Relaxed structures: Hf3BN2

In Hf3BN2, every B atom was replaced by Al or Ga. Each began in the structure of Hf3BN2, and the atoms and the lattice relaxed within its symmetry.

Hf3BN2 (Immm), relaxed in r2SCAN (VASP):
{"group": "Immm", "cell": {"a": 3.266, "b": 4.596, "c": 9.8}, "sites": [["B", "2d", 0, 0.5, 0], ["Hf", "2a", 0, 0, 0], ["Hf", "4i", 0, 0, 0.3316], ["N", "4j", 0, 0.5, 0.3347]]}

Hf3BN2 (Immm), relaxed in PBEsol (VASP):
{"group": "Immm", "cell": {"a": 3.249, "b": 4.57, "c": 9.742}, "sites": [["B", "2d", 0, 0.5, 0], ["Hf", "2a", 0, 0, 0], ["Hf", "4i", 0, 0, 0.3299], ["N", "4j", 0, 0.5, 0.3351]]}

Hf3BN2 (Immm), relaxed in SOGGA (VASP):
{"group": "Immm", "cell": {"a": 3.242, "b": 4.562, "c": 9.721}, "sites": [["B", "2d", 0, 0.5, 0], ["Hf", "2a", 0, 0, 0], ["Hf", "4i", 0, 0, 0.3296], ["N", "4j", 0, 0.5, 0.3351]]}

Hf3BN2 (Immm), relaxed in vdW-DF-cx (SIESTA):
{"group": "Immm", "cell": {"a": 3.267, "b": 4.598, "c": 9.805}, "sites": [["B", "2d", 0, 0.5, 0], ["Hf", "2a", 0, 0, 0], ["Hf", "4i", 0, 0, 0.3308], ["N", "4j", 0, 0.5, 0.3349]]}

Hf3AlN2 (Immm), unstable to distortion according to a learned potential, relaxed in PBEsol (VASP):
{"group": "Immm", "cell": {"a": 3.162, "b": 5.213, "c": 10.562}, "sites": [["Al", "2d", 0, 0.5, 0], ["Hf", "2a", 0, 0, 0], ["Hf", "4i", 0, 0, 0.2911], ["N", "4j", 0, 0.5, 0.344]]}

Hf3AlN2 (Immm), unstable to distortion according to a learned potential, relaxed in SOGGA (VASP):
{"group": "Immm", "cell": {"a": 3.159, "b": 5.185, "c": 10.542}, "sites": [["Al", "2d", 0, 0.5, 0], ["Hf", "2a", 0, 0, 0], ["Hf", "4i", 0, 0, 0.2915], ["N", "4j", 0, 0.5, 0.3439]]}

Hf3AlN2 (Immm), unstable to distortion according to a learned potential, relaxed in vdW-DF-cx (SIESTA):
{"group": "Immm", "cell": {"a": 3.186, "b": 5.207, "c": 10.616}, "sites": [["Al", "2d", 0, 0.5, 0], ["Hf", "2a", 0, 0, 0], ["Hf", "4i", 0, 0, 0.2929], ["N", "4j", 0, 0.5, 0.3431]]}

Hf3GaN2 (Immm), unstable to distortion according to a learned potential, relaxed in PBEsol (VASP):
{"group": "Immm", "cell": {"a": 3.208, "b": 5.012, "c": 10.413}, "sites": [["Ga", "2d", 0, 0.5, 0], ["Hf", "2a", 0, 0, 0], ["Hf", "4i", 0, 0, 0.2997], ["N", "4j", 0, 0.5, 0.3398]]}

Hf3GaN2 (Immm), unstable to distortion according to a learned potential, relaxed in SOGGA (VASP):
{"group": "Immm", "cell": {"a": 3.201, "b": 4.996, "c": 10.397}, "sites": [["Ga", "2d", 0, 0.5, 0], ["Hf", "2a", 0, 0, 0], ["Hf", "4i", 0, 0, 0.2997], ["N", "4j", 0, 0.5, 0.3399]]}

Hf3GaN2 (Immm), unstable to distortion according to a learned potential, relaxed in vdW-DF-cx (SIESTA):
{"group": "Immm", "cell": {"a": 3.224, "b": 5.051, "c": 10.486}, "sites": [["Ga", "2d", 0, 0.5, 0], ["Hf", "2a", 0, 0, 0], ["Hf", "4i", 0, 0, 0.2998], ["N", "4j", 0, 0.5, 0.3401]]}
